Relaxed structures: LiB

Shear strain was applied to LiB between [0001] and [1-100]. The strain is the decrease of the right angle between them, in hundredths of a radian. Only the atoms relaxed in the strained cells.

LiB (P63/mmc), unstable to distortion according to a learned potential, relaxed in PBEsol (GPAW):
{"group": "P6_3/mmc", "cell": {"a": 4.007, "c": 3.109}, "sites": [["B", "2b", 0, 0, 0.25], ["Li", "2c", "1/3", "2/3", 0.25]]}

LiB (P63/mmc), +2.25% shear strain between [0001] and [1-100], relaxed in PBEsol (GPAW):
{"group": "C2/m", "cell": {"a": 6.941, "b": 4.007, "c": 3.109, "beta": 91.29}, "sites": [["B", "4i", 0, 0, 0.75], ["Li", "4i", 0.1667, 0.5, 0.25]]}

LiB (P63/mmc), +4.5% shear strain between [0001] and [1-100], relaxed in PBEsol (GPAW):
{"group": "C2/m", "cell": {"a": 6.943, "b": 4.007, "c": 3.11, "beta": 92.58}, "sites": [["B", "4i", 0.0001, 0, 0.75], ["Li", "4i", 0.1667, 0.5, 0.2501]]}

LiB (P63/mmc), +6.75% shear strain between [0001] and [1-100], relaxed in PBEsol (GPAW):
{"group": "C2/m", "cell": {"a": 6.945, "b": 4.007, "c": 3.111, "beta": 93.87}, "sites": [["B", "4i", 0.0002, 0, 0.75], ["Li", "4i", 0.1667, 0.5, 0.2501]]}
